Computed properties of PbHg4S5 (P3m1)

This crystal was modelled from MgHg4S5 (P3m1) by rearranging the Mg and Hg atoms into a pattern of space group P3m1, then replacing Mg by Pb.

We optimised the atoms and lattice with plane-wave r2SCAN in VASP, keeping the symmetry. We then ran the hybrid HSE06 (VASP) on the result.

Computing times, on virtual CPUs of a shared Intel Xeon server
Method | k-points | One run
r2SCAN (VASP) | 9×9×1 | not given
r2SCAN (GPAW) | 9×9×1 | 46 min on 8 CPUs
TASK (VASP) | 9×9×1 | not given
HSE06 (VASP) | 8×8×1 | not given
One run is the wall time to compute the 20-atom cell from scratch, at fixed geometry with those k-points, plus any analysis of its bands, orbitals and charges, which differs between methods. HSE06 (VASP) takes its exact exchange from every second k-point along each axis.

An atom moved by 1.0 Å as the cell relaxed, so its bonds may not be those that it was built with. A machine-learned potential finds that this structure, once disturbed, distorts and gains at least 21 meV per atom. Spin-orbit coupling is left out of the properties listed below, though the crystal holds Hg and Pb. The formation energy's elemental references include the S8 molecule.

The crystal is trigonal, P3m1 (No. 156), with a = 4.221 Å, c = 36.008 Å. Its sites are Pb 1a (0, 0, 0.9875), 1b (1/3, 2/3, 0.1091); Hg 1a (0, 0, 0.2192), 1a (0, 0, 0.4081), 1a (0, 0, 0.5971), 1a (0, 0, 0.7863), 1b (1/3, 2/3, 0.3136), 1b (1/3, 2/3, 0.5026), 1b (1/3, 2/3, 0.6917), 1b (1/3, 2/3, 0.8805); S 1a (0, 0, 0.1460), 1a (0, 0, 0.3351), 1a (0, 0, 0.5242), 1a (0, 0, 0.7134), 1a (0, 0, 0.9029), 1b (1/3, 2/3, 0.0254), 1b (1/3, 2/3, 0.2405), 1b (1/3, 2/3, 0.4297), 1b (1/3, 2/3, 0.6188), 1b (1/3, 2/3, 0.8078).

At 0 K, the machine-learned potential PET-OMAD-S finds it unstable, with imaginary vibration at the zone centre (down to 26i cm⁻¹).

Property | Method and value
Band gap (eV) | r2SCAN gives 0.09, HSE06 gives 0.53
Formation energy (eV/atom) | r2SCAN gives −0.240
Volume per atom (Å³) | r2SCAN gives 27.78

The r2SCAN gap is so narrow that the bands may be crossed or inverted. In GPAW, r2SCAN gives a formation energy of −0.292 eV/atom.